Tetragonal Ca4ZnSe5 from first principles

Ca4ZnSe5 was derived from Mg4ZnSe5 (I-4m2; itself made from CdHg4Se5 by substitution) by replacing Mg by Ca.

Our DFT code relaxed the cell in r2SCAN, with our DFT code's soft PAW datasets, plane waves to 500 eV, Gaussian smearing of 0.02 eV. That geometry also served for the hybrid HSE06 (our DFT code). A copy was also relaxed with PBEsol (our DFT code).

Computing times, on virtual CPUs of a shared AMD EPYC server
Method | k-points | One run
r2SCAN (our DFT code) | 6×6×6 | 1.7 min on 1 CPU
PBEsol (our DFT code) | 6×6×6 | 66 s on 1 CPU
r2SCAN+rVV10 (VASP) | 6×6×6 | not given
rMGGAC (VASP) | 6×6×6 | not given
HSE06 (our DFT code) | 3×3×3 | 58 s on 2 CPUs
r2SCAN0 (VASP) | 3×3×3 | not given
One run is the wall time to compute the 10-atom cell from scratch, at fixed geometry with those k-points, plus any analysis of its bands, orbitals and charges, which differs between methods.

Band gap (eV): r2SCAN gives 2.47, HSE06 gives 2.99, PBEsol gives 1.97
Formation energy (eV/atom): r2SCAN gives −1.738, PBEsol gives −1.474
Volume per atom (Å³): r2SCAN gives 32.40, PBEsol gives 31.57
Mean static permittivity: r2SCAN gives 7.2
Bulk modulus (GPa): PBEsol gives 38
Harmonic-mean electron mass (m_e): r2SCAN gives 0.314, PBEsol gives 0.283

In r2SCAN the gap is direct; the valence edge is mainly Se p. r2SCAN0 typically makes a semiconductor's gap 0.7 eV too wide. The hybrid r2SCAN0 in the program VASP disagrees on the band gap, giving 3.95 eV.

At 0 K, r2SCAN finds no imaginary vibration at the zone centre, though PBEsol finds a vibration that is very soft or unstable.

data_Ca4ZnSe5
_symmetry_space_group_name_H-M 'I-4m2'
_symmetry_Int_Tables_number 119
_cell_length_a 4.443
_cell_length_b 4.443
_cell_length_c 32.825
_cell_angle_alpha 90
_cell_angle_beta 90
_cell_angle_gamma 90
loop_
_atom_site_label
_atom_site_fract_x
_atom_site_fract_y
_atom_site_fract_z
Ca1 0 0 0.0906
Ca2 0 0 0.3032
Zn1 0 0 0.5
Se1 0 0.5 0.25
Se2 0.5 0 0.1437
Se3 0 0.5 0.0376

Ca has 4 Se at 2.82 Å; Zn has 4 Se at 2.54 Å.